Trigonal Y6FeCo3Ni14 from first principles

The starting structure is that of Y2CoNi5 (R3m), with the Co on one of its sites replaced by Fe, and the Ni on one of its sites replaced by Co.

VASP relaxed the atoms and the lattice in PBE, with PBE PAW potentials (Fe_pv, Co, Ni_pv, Y_sv), a 520 eV cutoff, Gaussian smearing of 0.1 eV and 6×6×6 k-points along the computed cell's own vectors. The spins are collinear and spin–orbit coupling is left out, so no moment has an orbital part. An atom's moment is the part within a sphere round it, so the atoms' moments needn't add up to the cell's. In a test, such moments on V to Ni lay typically 0.2 to 0.4 μB from measured ordered moments.

Computing times, on virtual CPUs of a shared server
Method | k-points | Work | Runs | Total CPU time
PBE (VASP) | 6×6×6 | 1 cell of 24 atoms, relaxed | 4 | 47 h
A total includes any relaxation, mostly from another method's geometry, and further runs for band edges, spin states, other properties or references, whose cells and meshes can differ.

The PBE formation energy is against the pure elements, each relaxed by the same method, and has no fitted corrections. In a test on known compounds, such values lay typically 0.05 eV per atom from measured enthalpies, and over 0.18 in one case of ten. It doesn't show whether the crystal is stable against other compounds.

Property | Method and value
Net spin moment of the 24-atom cell | PBE gives 8.03 μB
Formation energy | PBE gives −0.326 eV/atom
Volume | PBE gives 14.45 Å³ per atom

In PBE the state given has parallel spins, and no gap or one of under 0.1 eV. Its spins started with sizes of 3 μB on Fe, 2.5 μB on Co and 1.5 μB on Ni. The crystal was first relaxed from a start with parallel spins, and two other patterns of signs were then tried at that geometry. Both ended with much the same moments as the first. An order that wasn't tried may lie lower. The relaxation kept the symmetry of the atoms and their starting spins. Any distortions of under 0.02 Å were then averaged out.

The crystal is trigonal, R3m (No. 160, hexagonal axes), with a = 4.970 Å, c = 48.631 Å. These and the sites are of the conventional cell, and the computed one has 24 atoms.

Element | Site | Position | Spin moment in PBE (μB)
Fe | 3a | 0, 0, 0.3336 | 2.58
Co | 3a | 0, 0, 0.2499 | 0.78
Co | 3a | 0, 0, 0.7501 | 0.71
Co | 3a | 0, 0, 0.1662 | 1.36
Ni | 9b | 0.3321, 0.1660, 0.2073 | 0.28
Ni | 9b | 0.5011, 0.0023, 0.0408 | 0.29
Ni | 9b | 0.1666, 0.3332, 0.2925 | 0.29
Ni | 9b | 0.3348, 0.1674, 0.1260 | 0.29
Ni | 3a | 0, 0, 0.6666 | 0.29
Ni | 3a | 0, 0, 0.8335 | 0.22
Y | 3a | 0, 0, 0.5696 | −0.13
Y | 3a | 0, 0, 0.0699 | −0.14
Y | 3a | 0, 0, 0.9303 | −0.14
Y | 3a | 0, 0, 0.4303 | −0.13
Y | 3a | 0, 0, 1.0000 | −0.10
Y | 3a | 0, 0, 0.5001 | −0.09